ScCo2Sn (Pm-3m)

This crystal was built from ScCo2Sn (Fm-3m) by rearranging the Sc and Sn atoms into a pattern of space group Pm-3m.

We optimised the atoms and lattice with plane-wave PBEsol in VASP, keeping the symmetry. We then ran the hybrid HSE06 (our DFT code) on the result.

Computing times, on virtual CPUs of a shared AMD EPYC server
Method | k-points | One run
PBEsol (VASP) | 6×6×6 | not given
r2SCAN (our DFT code) | 6×6×6 | 73 s on 2 CPUs
HSE06 (our DFT code) | 6×6×6 | 87 s on 16 CPUs
HSE12s (our DFT code) | 6×6×6 | 88 s on 16 CPUs
PBEsol+DMFT (w2dynamics) | 6×6×6 | not given
One run is the wall time to compute the 16-atom cell from scratch, at fixed geometry with those k-points, plus any analysis of its bands, orbitals and charges, which differs between methods. DMFT's k-points and times are for primitive cells, which can have fewer atoms, and one run covers its bands and all the iterations of its loop.

The orbital moments come from the runs for the magnetic anisotropy, which add spin-orbit coupling to each method's collinear density on a finer k-mesh than the one listed (in the first method, 7×7×7), with the spins along a cube axis. The element is Co. Such a moment is a mean over its atoms, is positive along an atom's spin, and counts only what lies near the atom, in a way that differs between programs. In tests, PBEsol's were about right for Ni, but 25 to 40% below the measured ones for Fe and Co. HSE06 tends to make a metal's bands too wide and its moments too large, so a GGA is often nearer to measurement. Bulk ScCo2Sn (Pm-3m order) was computed with parallel spins. At its relaxed geometry under PBEsol, one antiparallel start ends about 30 meV per magnetic atom higher, and no other order was tried.

Property | PBEsol | HSE06
Formation energy (eV/atom) | −0.301 | n/a
Spin moment per atom (μB) | 0.30 | 0.47
Volume per atom (Å³) | 14.62 | n/a
Orbital moment of the most magnetic element (μB) | 0.034 | n/a

It has no band gap in PBEsol. It has none in HSE06 or HSE12s either. Dynamical mean-field theory (PBEsol+DMFT in w2dynamics; U = 7.3 eV and J = 0.88 eV on Co d) describes the paramagnet at 600 K. Such results depend on U and J. The paramagnet is a Fermi liquid. It has a mass enhancement of 1.7 and no large unscreened d moment.

At 0 K, PBEsol in our DFT code finds no imaginary vibration at the zone centre. In PBEsol another ordering, of space group Fm-3m, lies 153 meV/atom lower.

{"space_group": "Pm-3m (No. 221)", "abc_angstrom": [6.161, 6.161, 6.161], "angles": [90, 90, 90], "sites": [["Sc", "3d", 0, 0, 0.5], ["Sn", "1b", 0.5, 0.5, 0.5], ["Co", "8g", 0.2524, 0.2524, 0.2524], ["Sn", "3c", 0, 0.5, 0.5], ["Sc", "1a", 0, 0, 0]]}